Relaxed structures: YInBi2

The outermost plane of Y on both faces of a (110) film of YInBi2 was replaced by Sc, Gd or Lu. The film has 12 atoms in its cell. They relaxed, at the in-plane lattice that an earlier step gave it.

A (110) film of YInBi2, about 9 Å thick, relaxed in PBEsol (VASP):
12
Lattice="6.4755 0 0 0 5.8736 0 0 0 18.8843" pbc="T T F"
In 3.238 2.937 6.447
Bi 1.556 0 6.498
Bi 4.92 0 6.498
Y 0 2.937 6.685
Y 0 0 9.442
In 3.238 0 9.442
Bi 1.586 2.937 9.442
Bi 4.889 2.937 9.442
Y 0 2.937 12.2
Bi 1.556 0 12.386
Bi 4.92 0 12.386
In 3.238 2.937 12.438

A (110) film of YInBi2, about 9 Å thick, with Sc for the outermost Y, relaxed in PBEsol (VASP):
12
Lattice="6.4755 0 0 0 5.8736 0 0 0 18.9803" pbc="T T F"
In 3.238 2.937 6.524
Bi 1.529 0 6.571
Bi 4.946 0 6.571
Sc 0 2.937 6.886
Y 0 0 9.49
In 3.238 0 9.49
Bi 1.583 2.937 9.49
Bi 4.892 2.937 9.49
Sc 0 2.937 12.095
Bi 1.529 0 12.409
Bi 4.946 0 12.409
In 3.238 2.937 12.457

A (110) film of YInBi2, about 9 Å thick, with Lu for the outermost Y, relaxed in PBEsol (VASP):
12
Lattice="6.4755 0 0 0 5.8736 0 0 0 18.9803" pbc="T T F"
Bi 1.542 0 6.535
Bi 4.933 0 6.535
In 3.238 2.937 6.475
Lu 0 2.937 6.796
Y 0 0 9.49
In 3.238 0 9.49
Bi 1.594 2.937 9.49
Bi 4.881 2.937 9.49
Lu 0 2.937 12.184
Bi 1.542 0 12.445
Bi 4.933 0 12.445
In 3.238 2.937 12.505
